Computed properties of Ba2SnPbRh2Ge4 (Amm2)

This crystal was modelled from BaSnRhGe2 (I4mm) by replacing 50% of the Sn by Pb in an ordered pattern.

How was it computed?
r2SCAN: meta-GGA DFT (our DFT code), gave the structure
HSE06: hybrid DFT (our DFT code), relaxed for itself
PBEsol: plane-wave DFT (our DFT code), relaxed for itself
PET-OMat-S: machine-learned potential, relaxed for itself

Computing times, on virtual CPUs of a shared Intel Xeon server
Method | k-points | One run
r2SCAN (our DFT code) | 6×6×5 | 5.7 min on 1 CPU
PBEsol (our DFT code) | 6×6×5 | 3.1 min on 1 CPU
revTPSS (VASP) | 6×6×5 | not given
HSE06 (our DFT code) | 6×6×5 | 4.1 min on 8 CPUs
PET-OMat-S | n/a | under 1 s on 1 CPU
One run is the wall time to compute the 10-atom cell from scratch, at fixed geometry with those k-points, plus any analysis of its bands, orbitals and charges, which differs between methods.

HSE06 tends to make a metal's bands too wide and its moments too large, so a GGA is often nearer to measurement. The density of states is a broadened average over interpolated bands, and can be 20% or more from the value at the Fermi level itself.

Where are the atoms?
Orthorhombic, Amm2 (No. 38), with a = 6.641 Å, b = 6.629 Å, c = 10.628 Å
Ge 8f (0.243, 0.244, 0.2417)
Rh 2a (0, 0, 0.6552), 2b (1/2, 0, 0.1605)
Pb 2b (1/2, 0, 0.9037)
Sn 2a (0, 0, 0.4053)
Ba 2a (0, 0, 0.9960), 2b (1/2, 0, 0.5030)

What is known of its stability?
At 0 K, PBEsol finds no imaginary vibration at the zone centre.

What does the calculation predict?
Formation energy (eV/atom): r2SCAN gives −0.554, HSE06 gives −0.586, PBEsol gives −0.566, PET-OMat-S gives −0.501
Volume per atom (Å³): r2SCAN gives 23.39, HSE06 gives 23.13, PBEsol gives 22.74, PET-OMat-S gives 24.07
Bulk modulus (GPa): r2SCAN gives 77, PBEsol gives 81, PET-OMat-S gives 67
Density of states within 0.4 eV of E_F (states/eV per atom): r2SCAN gives 0.41, HSE06 gives 0.34, PBEsol gives 0.42
Shear modulus (GPa): r2SCAN gives 36, PBEsol gives 38, PET-OMat-S gives 29
Debye temperature from elasticity (K): r2SCAN gives 250, PBEsol gives 254, PET-OMat-S gives 227

It has no band gap in r2SCAN. It has none in HSE06 either.